Relaxed structures: Ba3SrHf2S8

In Ba3SrHf2S8, a fraction x of the S atoms was replaced by Se. Every composition used one cell of 14 atoms with 8 of these sites, and the atoms and the lattice relaxed.

Ba3SrHf2S8 (C2), relaxed in WC (GPAW):
{"group": "C2", "cell": {"a": 10.945, "b": 7.687, "c": 9.714, "beta": 91.57}, "sites": [["Ba", "2b", 0, 0.0035, 0.5], ["Ba", "4c", 0.1825, 0.4602, 0.2471], ["Hf", "4c", 0.2269, 0.4624, 0.754], ["S", "4c", 0.0647, 0.25, 0.7529], ["S", "4c", 0.0777, 0.8259, 0.2368], ["S", "4c", 0.2272, 0.6481, 0.5571], ["S", "4c", 0.2359, 0.6514, 0.9465], ["Sr", "2a", 0, 0.0366, 0]]}

Ba3SrHf2SeS7 (P1), relaxed in PBEsol (our DFT code):
14
Lattice="9.666 -0.138 -0.0113 -0.0728 5.4945 3.8467 0.063 -5.5405 3.9127" pbc="T T T"
Ba 4.865 -0.074 0.114
Sr 9.638 -0.15 0.358
S 2.402 -0.743 1.982
S 7.27 0.585 1.998
Ba 2.365 2.045 3.485
Hf 2.396 -2.571 3.557
Ba 7.297 -2.125 3.589
Hf 7.257 2.405 3.576
S 0.539 -2.675 5.017
S 4.299 -2.637 4.984
S 5.354 2.457 5
S 9.112 2.492 5.032
Se 2.26 0.659 6.294
S 7.377 -1.008 6.424

Ba3SrHf2Se4S4 (P1), relaxed in PBEsol (our DFT code):
14
Lattice="9.9621 -0.1482 -0.0558 -0.0968 5.5805 3.9049 0.0534 -5.5513 3.8622" pbc="T T T"
Sr 9.95 -0.113 0.102
Se 2.469 -0.735 1.862
Se 7.463 0.621 1.856
Hf 2.419 -2.579 3.59
Ba 7.527 -2.121 3.573
Ba 2.423 2.003 3.599
Hf 7.387 2.445 3.61
S 5.5 2.504 5.047
S 0.569 -2.655 5.051
Se 4.454 -2.528 5.057
Se 9.385 2.432 5.098
S 7.567 -1.001 6.392
S 2.328 0.889 6.419
Ba 4.945 -0.05 7.639

Ba3SrHf2Se4S4 (P1), relaxed in WC (GPAW):
14
Lattice="9.9909 -0.1484 -0.0598 -0.0987 5.582 3.9129 0.0522 -5.5524 3.8695" pbc="T T T"
Sr 9.979 -0.114 0.101
Se 2.474 -0.741 1.863
Se 7.487 0.627 1.856
Hf 2.424 -2.582 3.597
Ba 7.55 -2.123 3.576
Ba 2.43 2.006 3.605
Hf 7.406 2.448 3.616
S 0.568 -2.651 5.058
Se 4.466 -2.522 5.062
Se 9.41 2.426 5.101
S 5.512 2.499 5.054
S 7.589 -0.995 6.404
S 2.326 0.883 6.433
Ba 4.956 -0.048 7.654

Ba3SrHf2Se6S2 (C2), relaxed in PBEsol (our DFT code):
{"group": "C2", "cell": {"a": 11.064, "b": 7.785, "c": 10.16, "beta": 91.29}, "sites": [["Ba", "2b", 0, 0.9866, 0.5], ["Ba", "4c", 0.1787, 0.4672, 0.247], ["Hf", "4c", 0.2254, 0.4663, 0.7533], ["S", "4c", 0.0832, 0.8322, 0.2404], ["Se", "4c", 0.065, 0.2358, 0.7537], ["Se", "4c", 0.22, 0.6571, 0.5545], ["Se", "4c", 0.2258, 0.6618, 0.9476], ["Sr", "2a", 0, 0.009, 0]]}

Ba3SrHf2Se8 (C2), relaxed in PBEsol (our DFT code):
{"group": "C2", "cell": {"a": 11.157, "b": 7.944, "c": 10.202, "beta": 91.57}, "sites": [["Ba", "2b", 0, 0.0024, 0.5], ["Ba", "4c", 0.1871, 0.4603, 0.2469], ["Hf", "4c", 0.2289, 0.4641, 0.7529], ["Se", "4c", 0.0639, 0.2468, 0.7517], ["Se", "4c", 0.0707, 0.8219, 0.2371], ["Se", "4c", 0.2251, 0.6516, 0.5552], ["Se", "4c", 0.2323, 0.6539, 0.9471], ["Sr", "2a", 0, 0.037, 0]]}
